Relaxed structures: NbZrW2C4

The Zr and W atoms of NbZrW2C4 were arranged in different patterns on the sites that they share. All patterns used one cell of 16 atoms with 6 of these sites, and the atoms and the lattice relaxed.

NbZrW2C4 (Imma), Imma order with 62% unlike pairs, unstable to distortion according to a learned potential, relaxed in PBEsol:
{"group": "Imma", "cell": {"a": 6.274, "b": 8.876, "c": 6.27}, "sites": [["C", "4e", 0, 0.25, 0.0043], ["C", "4e", 0, 0.25, 0.4944], ["C", "8g", 0.25, 0.0025, 0.25], ["Nb", "4d", 0.25, 0.25, 0.75], ["W", "4b", 0, 0, 0.5], ["W", "4c", 0.25, 0.25, 0.25], ["Zr", "4a", 0, 0, 0]]}

NbZrW2C4 (P-1), unstable to distortion according to a learned potential, relaxed in PBEsol:
{"group": "P-1", "cell": {"a": 6.271, "b": 6.272, "c": 6.272, "alpha": 60.01, "beta": 60.02, "gamma": 60.11}, "sites": [["C", "2i", 0.2394, 0.2565, 0.2499], ["C", "2i", 0.2409, 0.2588, 0.7526], ["C", "2i", 0.2414, 0.7468, 0.7532], ["C", "2i", 0.2442, 0.7493, 0.2558], ["Nb", "1e", 0.5, 0.5, 0], ["Nb", "1g", 0, 0.5, 0.5], ["W", "1a", 0, 0, 0], ["W", "1b", 0, 0, 0.5], ["W", "1c", 0, 0.5, 0], ["W", "1h", 0.5, 0.5, 0.5], ["Zr", "1d", 0.5, 0, 0], ["Zr", "1f", 0.5, 0, 0.5]]}

NbZrW2C4 (Imma), Imma order with 46% unlike pairs, unstable to distortion according to a learned potential, relaxed in r2SCAN:
{"group": "Imma", "cell": {"a": 6.31, "b": 6.319, "c": 8.926}, "sites": [["C", "8h", 0, 0.0112, 0.7522], ["C", "8i", 0.245, 0.25, 0.9942], ["Nb", "4b", 0, 0, 0.5], ["W", "4a", 0, 0, 0], ["W", "4d", 0.25, 0.25, 0.75], ["Zr", "4c", 0.25, 0.25, 0.25]]}

NbZrW2C4 (Imma), Imma order with 46% unlike pairs, unstable to distortion according to a learned potential, relaxed in PBEsol:
{"group": "Imma", "cell": {"a": 6.272, "b": 6.279, "c": 8.871}, "sites": [["C", "8h", 0, 0.011, 0.2522], ["C", "8i", 0.2452, 0.25, 0.4944], ["Nb", "4a", 0, 0, 0], ["W", "4b", 0, 0, 0.5], ["W", "4c", 0.25, 0.25, 0.25], ["Zr", "4d", 0.25, 0.25, 0.75]]}
